Relaxed structures: HfSSe

Sheets with different numbers of (0001) layers were taken from layered HfSSe, stacked as in the bulk. Each sheet stands free in vacuum, and its atoms and in-plane lattice relaxed.

HfSSe (P3m1), relaxed in PBE+D3(BJ) (VASP):
{"group": "P3m1", "cell": {"a": 3.657, "c": 17.763}, "sites": [["Hf", "1c", "2/3", "1/3", 0.3396], ["Hf", "1c", "2/3", "1/3", 0.6731], ["Hf", "1c", "2/3", "1/3", 0.9917], ["S", "1a", 0, 0, 0.4185], ["S", "1a", 0, 0, 0.7519], ["S", "1b", "1/3", "2/3", 0.9128], ["Se", "1a", 0, 0, 0.0835], ["Se", "1b", "1/3", "2/3", 0.2477], ["Se", "1b", "1/3", "2/3", 0.5812]]}

A sheet of HfSSe (P3m1), 3 layers, relaxed in PBE+D3(BJ) (VASP):
9
Lattice="3.6609 0 0 -1.8305 3.1704 0 0 0 27.847" pbc="T T F"
Se 0 0 6.485
Hf 1.83 1.057 8.12
S 0 2.114 9.52
Se 0 0 12.425
Hf 1.83 1.057 14.056
S 0 2.114 15.455
S 0 0 18.329
Hf 1.83 1.057 19.728
Se 0 2.114 21.363

A sheet of HfSSe (P3m1), 4 layers, relaxed in PBE+D3(BJ) (VASP):
12
Lattice="3.66 0 0 -1.83 3.1696 0 0 0 33.7965" pbc="T T F"
Se 0 0 6.488
Hf 1.83 1.057 8.123
S 0 2.113 9.523
Se 0 0 12.426
Hf 1.83 1.057 14.057
S 0 2.113 15.456
S 0 0 18.315
Hf 1.83 1.057 19.715
Se 0 2.113 21.346
Se 0 0 24.272
Hf 1.83 1.057 25.904
S 0 2.113 27.308
